Computed properties of Y2InO (R-3m)

Y2InO was modelled from Y2InN (R-3m) by replacing N by O.

Structure relaxed by r2SCAN in our DFT code. Relaxed separately: PBEsol (our DFT code).

Computing times, on virtual CPUs of a shared AMD EPYC server
Method | k-points | One run
r2SCAN (our DFT code) | 12×12×12 | 54 s on 1 CPU
PBEsol (our DFT code) | 12×12×12 | 36 s on 1 CPU
LAK (VASP) | 12×12×12 | not given
HSE06 (our DFT code) | 10×10×10 | 32 s on 8 CPUs
One run is the wall time to compute the 4-atom cell from scratch, at fixed geometry with those k-points, plus any analysis of its bands, orbitals and charges, which differs between methods.

The plasma energy is the unscreened one, from the bands' slopes on the Fermi surface, which was sampled on a fine grid of its own, and not on the k-mesh. It is not the plasmon's energy, which is shifted by transitions between bands. Among metals that have been measured, Drude fits to optical data mostly come within 10% of such values for simple and noble metals. They are up to about 40% lower for transition metals and their compounds, and lower still for strongly correlated ones. The mean over directions is a root mean square, and can be far from the value in any one direction: here the values in the basal plane and along c differ by a factor of up to 1.7. The resistivity is only the part that phonons cause in a perfect, ordered crystal, by the Boltzmann equation with harmonic phonons and no thermal expansion. In tests, half of 74 compounds measured 1.1 to 2 times r2SCAN's value, or 1.2 to 2.1 times PBEsol's, in part from their defects. A quarter measured more, carbides often several times as much, and a few about a third less than was computed. Oxides are less sure: in IrO₂, both functionals give only about a quarter of a clean crystal's value. The mean over directions is the inverse of the mean conductivity, and is near a polycrystal's value.

The crystal is trigonal (R-3m). Its primitive cell in POSCAR format:
Y2InO
1.0
1.7704 3.0664 0
-1.7704 3.0664 0
0 -2.0443 7.5991
O Y In
1 2 1
Direct
0.5 0.5 0.5
0.224 0.224 0.6721
0.776 0.776 0.3279
0 0 0

Method | Formation energy (eV/atom) | Volume per atom (Å³) | Resistivity from phonons at 300 K (mean over directions), in μΩ cm | Drude plasma energy (mean over directions), in eV
r2SCAN | −1.784 | 20.63 | 35.3 | 3.95
PBEsol | −1.712 | 20.03 | 24.2 | 3.95

It has no band gap in r2SCAN, and the states at the Fermi level are mainly Y d. It has none in HSE06 either.

At 0 K, r2SCAN finds no imaginary vibration in a supercell of 256 atoms, though the machine-learned potential SevenNet-l3i5 finds it unstable, with imaginary vibration at the zone centre (down to 129i cm⁻¹).